Relaxed structures: Li2IBr

In Li2IBr, every Li atom was replaced by Na, K or Ag. Each began in the structure of Li2IBr, and the atoms and the lattice relaxed within its symmetry.

Na2IBr (P4/mmm), relaxed in r2SCAN (GPAW):
{"group": "P4/mmm", "cell": {"a": 4.415, "c": 6.225}, "sites": [["Br", "1c", 0.5, 0.5, 0], ["I", "1b", 0, 0, 0.5], ["Na", "1a", 0, 0, 0], ["Na", "1d", 0.5, 0.5, 0.5]]}

K2IBr (P4/mmm), relaxed in r2SCAN (GPAW):
{"group": "P4/mmm", "cell": {"a": 4.849, "c": 6.855}, "sites": [["Br", "1c", 0.5, 0.5, 0], ["I", "1b", 0, 0, 0.5], ["K", "1a", 0, 0, 0], ["K", "1d", 0.5, 0.5, 0.5]]}

Ag2IBr (P4/mmm), relaxed in r2SCAN (GPAW):
{"group": "P4/mmm", "cell": {"a": 4.245, "c": 5.92}, "sites": [["Ag", "1a", 0, 0, 0], ["Ag", "1d", 0.5, 0.5, 0.5], ["Br", "1c", 0.5, 0.5, 0], ["I", "1b", 0, 0, 0.5]]}
